Computed properties of MnNiSn4 (P4/mmm)

MnNiSn4 was modelled from MnFeSi4 (P4/mmm) by replacing Fe by Ni, then replacing Si by Sn.

The geometry is from r2SCAN (VASP, 500 eV cutoff) under symmetry constraints. Values from PBEsol (VASP) follow a separate relaxation.

Computing times, on virtual CPUs of a shared Intel Xeon server
Method | k-points | One run
r2SCAN (VASP) | 11×11×3 | not given
r2SCAN (GPAW) | 11×11×3 | 5.2 min on 8 CPUs
PBEsol (VASP) | 11×11×3 | not given
r2SCAN+SOC (VASP) | 11×11×3 | not given
SCAN (VASP) | 11×11×3 | not given
PBEsol+DMFT (w2dynamics) | 12×12×4 | not given
One run is the wall time to compute the 6-atom cell from scratch, at fixed geometry with those k-points, plus any analysis of its bands, orbitals and charges, which differs between methods. DMFT's k-points and times are for primitive cells, which can have fewer atoms, and one run covers its bands and all the iterations of its loop.

A machine-learned potential finds that this structure, once disturbed, distorts and gains at least 11 meV per atom. r2SCAN tends to overstate a metal's moments. The formation energy's elemental references include antiferromagnetic fcc Mn. Bulk MnNiSn4 was computed with parallel spins. At its relaxed geometry under PBEsol, the lower of two antiparallel starts ends about 40 meV per magnetic atom lower, so the moment, gap and stability given are not the ground state's. That test may not hold for r2SCAN, which finds much larger moments.

The crystal is tetragonal (P4/mmm). Its primitive cell in JSON:
{"lattice_angstrom": [[3.1621, 0.0, 0.0], [0.0, 3.1621, 0.0], [0.0, 0.0, 12.8251]], "species": ["Sn", "Sn", "Sn", "Sn", "Mn", "Ni"], "fractional": [[0.5, 0.5, 0.1441], [0.5, 0.5, 0.8559], [0.5, 0.5, 0.3775], [0.5, 0.5, 0.6225], [0.0, 0.0, 0.0], [0.0, 0.0, 0.5]]}

At 0 K, the machine-learned potential PET-OMat-S finds it unstable, with imaginary vibration in a supercell of 24 atoms (down to 60i cm⁻¹). In r2SCAN it is unstable against its elements.

Property | Method and value
Formation energy (eV/atom) | r2SCAN gives 0.023, PBEsol gives −0.019
Spin moment per atom (μB) | r2SCAN gives 0.62, PBEsol gives 0.48
Volume per atom (Å³) | r2SCAN gives 21.37, PBEsol gives 20.29

It has no band gap in r2SCAN, and the states at the Fermi level are mainly Mn d, Sn p and Ni d. Dynamical mean-field theory (PBEsol+DMFT in w2dynamics; U = 6 eV and J = 0.76 eV on Mn d; U = 8.5 eV and J = 0.93 eV on Ni d) describes the paramagnet at 600 K. Such results depend on U and J. The paramagnet is a bad metal, in which d electrons of Mn scatter too strongly to form quasiparticles, so it has no mass enhancement. It has unscreened d moments of up to 3.3 μB.